Relaxed structures: MgO

The outermost plane of Mg on both faces of a (10-10) film of MgO was replaced by Ni or Zn. The film has 16 atoms in its cell. They relaxed, at the in-plane lattice that an earlier step gave it.

A (10-10) film of MgO, about 12 Å thick, relaxed in PBEsol:
16
Lattice="3.494 0 0 0 4.1941 0 0 0 23.0788" pbc="T T F"
O 1.747 1.049 6.522
Mg 1.747 3.146 6.619
Mg 0 1.049 7.481
O 0 3.146 7.52
O 0 1.049 9.523
Mg 0 3.146 9.54
Mg 1.747 1.049 10.525
O 1.747 3.146 10.534
O 1.747 1.049 12.545
Mg 1.747 3.146 12.554
Mg 0 1.049 13.539
O 0 3.146 13.556
O 0 1.049 15.558
Mg 0 3.146 15.598
Mg 1.747 1.049 16.46
O 1.747 3.146 16.557

A (10-10) film of MgO, about 12 Å thick, with Ni for the outermost Mg, relaxed in PBEsol:
16
Lattice="3.494 0 0 0 4.1941 0 0 0 23.0352" pbc="T T F"
O 1.747 1.049 6.669
Ni 1.747 3.146 6.859
Mg 0 1.049 7.467
O 0 3.146 7.452
O 0 1.049 9.503
Mg 0 3.146 9.524
Mg 1.747 1.049 10.497
O 1.747 3.146 10.516
O 1.747 1.049 12.519
Mg 1.747 3.146 12.538
Mg 0 1.049 13.511
O 0 3.146 13.532
O 0 1.049 15.583
Mg 0 3.146 15.568
Ni 1.747 1.049 16.177
O 1.747 3.146 16.366

A (10-10) film of MgO, about 12 Å thick, with Zn for the outermost Mg, relaxed in PBEsol:
16
Lattice="3.494 0 0 0 4.1941 0 0 0 23.0352" pbc="T T F"
O 1.747 1.049 6.514
Zn 1.747 3.146 6.6
Mg 0 1.049 7.441
O 0 3.146 7.509
O 0 1.049 9.496
Mg 0 3.146 9.527
Mg 1.747 1.049 10.498
O 1.747 3.146 10.516
O 1.747 1.049 12.519
Mg 1.747 3.146 12.537
Mg 0 1.049 13.508
O 0 3.146 13.539
O 0 1.049 15.527
Mg 0 3.146 15.594
Zn 1.747 1.049 16.436
O 1.747 3.146 16.521
